Relaxed structures: W3Ge2Si4

Films of W3Ge2Si4 with (010) faces were cut to different thicknesses. Each has the bulk's composition, and bare surfaces. Indices refer to the conventional cell of the ordered crystal (C2/m). On the tetragonal axes of the simpler crystal in which Si and Ge aren't told apart, (010) is of the type {110}. The in-plane lattice was held at the bulk's, and all atoms relaxed.

The (010) surface of W3Ge2Si4 (C2/m), 4.6 Å film, relaxed in PBE (GPAW):
18
Lattice="4.6231 0.0001 0 -2.3001 12.0176 0 0 0 15.3119" pbc="T T F"
Ge 3.43 4.599 6.128
Ge -1.107 7.419 6.128
Si 1.085 0.682 6.355
Si 1.141 3.193 6.417
Si 1.182 8.825 6.417
Si 1.238 11.335 6.355
W 3.406 1.863 6.816
W 1.162 6.009 6.805
W -1.083 10.155 6.816
W 2.312 0 8.507
W 0.067 4.146 8.496
W 2.256 7.872 8.496
Si 2.332 2.816 8.895
Si -0.009 9.202 8.895
Si 2.388 5.327 8.957
Si -0.065 6.691 8.957
Ge 0.043 1.41 9.184
Ge 2.28 10.608 9.184

The (010) surface of W3Ge2Si4 (C2/m), 6.9 Å film, relaxed in PBE (GPAW):
27
Lattice="4.6231 0.0001 0 -2.3001 12.0176 0 0 0 17.6237" pbc="T T F"
Ge 3.538 4.608 6.274
Ge -1.215 7.409 6.274
Si 1.215 0.613 6.415
Si 1.108 11.405 6.415
Si 1.109 3.304 6.528
Si 1.214 8.713 6.528
W 3.433 1.967 6.673
W 1.162 6.009 6.683
W -1.11 10.051 6.673
W 2.312 0 8.812
Ge 0.042 1.352 8.812
Si 2.36 2.719 8.812
W 0.022 4.043 8.812
Si 2.33 5.359 8.812
Si -0.007 6.659 8.812
W 2.301 7.974 8.812
Si -0.037 9.299 8.812
Ge 2.281 10.665 8.812
W 1.162 6.009 10.941
W 3.433 1.967 10.951
W -1.11 10.051 10.951
Si 1.109 3.304 11.096
Si 1.214 8.713 11.096
Si 1.215 0.613 11.208
Si 1.108 11.405 11.208
Ge 3.538 4.608 11.35
Ge -1.215 7.409 11.35

The (010) surface of W3Ge2Si4 (C2/m), 9.2 Å film, relaxed in PBE (GPAW):
36
Lattice="4.6231 0.0001 0 -2.3001 12.0176 0 0 0 19.9356" pbc="T T F"
Ge 3.545 4.596 6.227
Ge -1.222 7.422 6.227
Si 1.213 0.616 6.493
Si 1.115 3.283 6.506
Si 1.208 8.735 6.506
Si 1.11 11.402 6.493
W 1.162 6.009 6.577
W 3.446 1.951 6.677
W -1.123 10.066 6.677
Si 2.318 5.36 8.703
Si 0.005 6.657 8.703
Si 2.348 2.707 8.816
W 0.037 4.021 8.807
W 2.286 7.997 8.807
Si -0.025 9.311 8.816
W 2.312 0 8.911
Ge 0.031 1.348 8.851
Ge 2.292 10.67 8.851
W 1.162 6.009 11.025
W 3.436 1.988 11.129
Si 1.125 3.302 11.12
Ge 3.443 4.661 11.084
Ge -1.119 7.356 11.084
Si 1.198 8.716 11.12
W -1.113 10.03 11.129
Si 1.155 0.648 11.233
Si 1.168 11.369 11.233
W 0.027 4.057 13.258
W 2.296 7.96 13.258
W 2.312 0 13.358
Si 2.358 2.726 13.43
Si 2.26 5.393 13.442
Si 0.063 6.625 13.442
Si -0.035 9.292 13.43
Ge -0.072 1.413 13.709
Ge 2.395 10.604 13.709
